Relaxed structures: As2PCl

In As2PCl, every As atom was replaced by N, Sb or Bi. Each began in the structure of As2PCl, and the atoms and the lattice relaxed within its symmetry.

As2PCl (P3m1), unstable to distortion according to a learned potential, relaxed in rev-vdW-DF2 (VASP):
{"group": "P3m1", "cell": {"a": 3.717, "c": 21.214}, "sites": [["As", "1a", 0, 0, 0.1479], ["As", "1a", 0, 0, 0.882], ["As", "1b", "1/3", "2/3", 0.3056], ["As", "1b", "1/3", "2/3", 0.5231], ["As", "1c", "2/3", "1/3", 0.4596], ["As", "1c", "2/3", "1/3", 0.6778], ["Cl", "1b", "1/3", "2/3", 0.0576], ["Cl", "1b", "1/3", "2/3", 0.81], ["Cl", "1c", "2/3", "1/3", 0.9466], ["P", "1a", 0, 0, 0.3636], ["P", "1a", 0, 0, 0.6197], ["P", "1c", "2/3", "1/3", 0.2066]]}

Sb2PCl (P3m1), unstable to distortion according to a learned potential, relaxed in rev-vdW-DF2 (VASP):
{"group": "P3m1", "cell": {"a": 4.049, "c": 22.001}, "sites": [["Cl", "1b", "1/3", "2/3", 0.0554], ["Cl", "1b", "1/3", "2/3", 0.8153], ["Cl", "1c", "2/3", "1/3", 0.9485], ["P", "1a", 0, 0, 0.3584], ["P", "1a", 0, 0, 0.6259], ["P", "1c", "2/3", "1/3", 0.2044], ["Sb", "1a", 0, 0, 0.142], ["Sb", "1a", 0, 0, 0.8857], ["Sb", "1b", "1/3", "2/3", 0.2969], ["Sb", "1b", "1/3", "2/3", 0.5291], ["Sb", "1c", "2/3", "1/3", 0.4515], ["Sb", "1c", "2/3", "1/3", 0.6868]]}
